Relaxed structures: Ag2ZnAsSeS3

The Zn and Ag atoms of Ag2ZnAsSeS3 were arranged in different patterns on the sites that they share. All patterns used one cell of 16 atoms with 6 of these sites, and the atoms and the lattice relaxed.

Ag2ZnAsSeS3 (P1), relaxed in r2SCAN (VASP):
16
Lattice="-2.946 3.0255 5.299 3.0106 -3.0104 5.3246 5.7152 5.7924 0.0419" pbc="T T T"
As -0.021 2.997 2.737
Ag 2.869 -0.087 2.757
As 5.815 2.875 2.771
Ag 2.749 5.827 2.765
S 1.312 1.452 3.986
S 4.44 4.412 3.986
Zn 5.815 -0.067 5.314
Ag 2.987 2.822 5.298
Ag -2.849 2.944 5.264
Zn 5.695 5.847 5.323
Se 1.551 -1.34 6.584
Se 1.43 4.574 6.592
S 4.375 1.205 6.673
S 4.254 7.119 6.681
S 1.614 1.523 9.277
S 4.202 4.356 9.318

Ag2ZnAsSeS3 (P1), relaxed in PBEsol (VASP):
16
Lattice="-2.8775 2.9021 5.3855 2.9261 -2.8904 5.405 5.7229 5.7112 0.0322" pbc="T T T"
As 0.026 2.922 2.747
Ag 2.829 -0.068 2.784
As 5.789 2.881 2.773
Ag 2.788 5.684 2.79
S 1.325 1.428 4.07
S 4.431 4.335 4.079
Ag -2.803 2.836 5.316
Ag 2.961 2.795 5.341
Zn 5.741 0.014 5.395
Zn -0.022 0.055 5.369
Se 1.479 -1.341 6.711
Se 1.439 4.411 6.718
S 4.351 1.297 6.756
S 4.311 7.048 6.762
S 1.594 1.486 9.458
S 4.211 4.29 9.482

Ag2ZnAsSeS3 (Cm), Cm order with 67% unlike pairs, relaxed in r2SCAN (VASP):
{"group": "Cm", "cell": {"a": 7.825, "b": 7.694, "c": 7.187, "beta": 122.14}, "sites": [["Ag", "4b", 0.2576, 0.272, 0.9916], ["As", "2a", 0.2677, 0.5, 0.5053], ["S", "2a", 0.4075, 0.5, 0.2908], ["S", "4b", 0.3793, 0.2506, 0.7303], ["Se", "2a", 0.3883, 0, 0.2599], ["Zn", "2a", 0.2626, 0, 0.5084]]}

Ag2ZnAsSeS3 (Cm), Cm order with 67% unlike pairs, relaxed in PBEsol (VASP):
{"group": "Cm", "cell": {"a": 7.812, "b": 7.74, "c": 7.055, "beta": 123.16}, "sites": [["Ag", "4b", 0.2574, 0.2686, 0.9914], ["As", "2a", 0.2699, 0.5, 0.5071], ["S", "2a", 0.404, 0.5, 0.2807], ["S", "4b", 0.3804, 0.2477, 0.7353], ["Se", "2a", 0.3888, 0, 0.2582], ["Zn", "2a", 0.2617, 0, 0.5088]]}

Ag2ZnAsSeS3 (Cm), Cm order with 50% unlike pairs, relaxed in PBEsol (VASP):
{"group": "Cm", "cell": {"a": 11.526, "b": 7.815, "c": 7.906, "beta": 93.43}, "sites": [["Ag", "2a", 0.0012, 0, 0.7388], ["Ag", "2a", 0.4772, 0, 0.2464], ["Ag", "4b", 0.232, 0.2636, 0.5053], ["As", "2a", 0.4749, 0.5, 0.1999], ["As", "2a", 0.4859, 0, 0.7609], ["S", "2a", 0.0895, 0.5, 0.5339], ["S", "2a", 0.151, 0, 0.971], ["S", "4b", 0.3561, 0.2673, 0.2589], ["S", "4b", 0.3742, 0.2449, 0.7578], ["Se", "2a", 0.0978, 0, 0.4551], ["Se", "2a", 0.1283, 0.5, 0.0047], ["Zn", "4b", 0.2607, 0.2348, 0.9967]]}

Ag2ZnAsSeS3 (Cc), relaxed in PBEsol (VASP):
{"group": "Cc", "cell": {"a": 10.991, "b": 8.322, "c": 7.851, "beta": 90.12}, "sites": [["Ag", "4a", 0.2313, 0.2653, 0.2539], ["Ag", "4a", 0.4969, 0.4797, 0.4936], ["As", "4a", 0.2372, 0.2384, 0.7378], ["S", "4a", 0.0995, 0.4998, 0.2506], ["S", "4a", 0.1353, 0.0069, 0.7447], ["S", "4a", 0.3684, 0.2367, 0.5063], ["Se", "4a", 0.3719, 0.2519, 0.9868], ["Zn", "4a", 0.4854, 0.0026, 0.5005]]}
